Relaxed structures: VC

One point defect at a time was put into VC: V vacancy; H interstitial; N interstitial. The perfect cell has 32 atoms. Its lattice was held, and the atoms relaxed.

A neutral V vacancy in VC (Fm-3m), 32-atom cell, relaxed in PBEsol (Quantum ESPRESSO):
{"group": "Im-3m", "cell": {"a": 8.236}, "sites": [["C", "8c", 0.25, 0.25, 0.25], ["C", "12d", 0, 0.25, 0.5], ["C", "12e", 0, 0, 0.2487], ["V", "6b", 0, 0, 0.5], ["V", "24h", 0, 0.2458, 0.2458]]}

A neutral N interstitial in VC (Fm-3m), 32-atom cell, relaxed in PBEsol (Quantum ESPRESSO):
{"group": "R3m", "cell": {"a": 11.647, "c": 7.132}, "sites": [["C", "3a", 0, 0, 0.9601], ["C", "9b", 0.0844, 0.1687, 0.6656], ["C", "9b", 0.1678, 0.3356, 0.3352], ["C", "9b", 0.1708, 0.0854, 0.3397], ["C", "18c", 0.0008, 0.2492, 0.0002], ["N", "3a", 0, 0, 0.1374], ["V", "3a", 0, 0, 0.5077], ["V", "9b", 0.0929, 0.1857, 0.1748], ["V", "9b", 0.1681, 0.3362, 0.8354], ["V", "9b", 0.1714, 0.0857, 0.8157], ["V", "18c", 0.0023, 0.2511, 0.5044]]}
